Trigonal KBrCl2 from first principles

This crystal was built from RbBrCl2 (R-3m) by replacing Rb by K.

Method
Structure relaxed by PBEsol in the program VASP. Relaxed separately: the hybrid HSE06 (our DFT code), the machine-learned potential PET-MAD-S 1.6 and r2SCAN (our DFT code).

Computing times, on virtual CPUs of a shared AMD EPYC server
Method | k-points | One run
PBEsol (VASP) | 6×6×6 | not given
r2SCAN (our DFT code) | 6×6×6 | 12 s on 1 CPU
HISS (our DFT code) | 3×3×3 | 21 s on 1 CPU
HSE06 (our DFT code) | 3×3×3 | 16 s on 1 CPU
HSE06 (VASP) | 3×3×3 | not given
RPA@r2SCAN (VASP) | n/a | not given
PET-MAD-S 1.6 | n/a | under 1 s on 1 CPU
One run is the wall time to compute the 4-atom cell from scratch, at fixed geometry with those k-points, plus any analysis of its bands, orbitals and charges, which differs between methods. Semilocal runs correct the energies, forces and stresses of HISS (our DFT code), HSE06 (our DFT code) and HSE06 (VASP) for a coarse k-mesh, and a single run's time leaves them out. The RPA's time for a cell covers about twenty starts of its program, on the primitive cell and several k-meshes, which count as one run.

A machine-learned potential finds that this structure, once disturbed, distorts and gains at least 28 meV per atom. The formation energy's elemental references include the Br2 molecule. The HSE06 k-mesh is coarse, which can put its gap about 0.05 eV off.

Properties
Property | PBEsol | HSE06 | PET-MAD-S 1.6 | r2SCAN
Band gap (eV) | 2.21 | 3.62 | n/a | 2.50
Formation energy (eV/atom) | −1.106 | −1.060 | −1.235 | −1.216
Volume per atom (Å³) | 28.10 | 30.39 | 28.94 | 28.95
Mean static permittivity | 13.9 | n/a | n/a | 12.4
Bulk modulus (GPa) | 13 | n/a | 15 | 15
Harmonic-mean electron mass (m_e) | 1.011 | 1.011 | n/a | 1.209
Harmonic-mean hole mass (m_e) | 1.68 | 2.05 | n/a | 1.83
Long-wavelength refractive index | 1.85 | n/a | n/a | 1.79
Shear modulus (GPa) | 4 | n/a | 4 | 4

In PBEsol the gap is indirect; the valence edge is mainly Br p and Cl p; the conduction edge is mainly Br p and Cl p. LDA in our DFT code disagrees on the volume per atom, giving 25.43 Å³. The cohesive energies that follow leave out zero-point motion and spin-orbit coupling. Auxiliary-field quantum Monte Carlo (AFQMC, in our DFT code with VASP) gives a cohesive energy of 2.38 ± 0.05 eV/atom at the PBEsol geometry, while PBEsol gives 2.50, r2SCAN gives 2.36, Hartree-Fock gives 1.24 and the RPA on Hartree-Fock's orbitals gives 2.13.

Stability
At 0 K, PBEsol finds no imaginary vibration at the zone centre, though the hybrid HISS in our DFT code finds almost no stiffness against one strain. The RPA's numerical error is about 5 meV per atom in a crystal with a clear gap and 15 in one without, or at times three times that, so it doesn't resolve smaller differences. In RPA@r2SCAN (VASP), at the PBEsol geometry and so with some strain energy, this crystal's formation energy from the elements is −1.186 eV/atom.

Structure
The crystal is trigonal (R-3m). Its primitive cell in extended XYZ format, in Å:
4
Lattice="2.9095 1.6798 3.8326 -2.9095 1.6798 3.8326 0 -3.3596 3.8326" pbc="T T T"
Cl 0 0 3.362
Cl 0 0 8.136
Br 0 0 5.749
K 0 0 0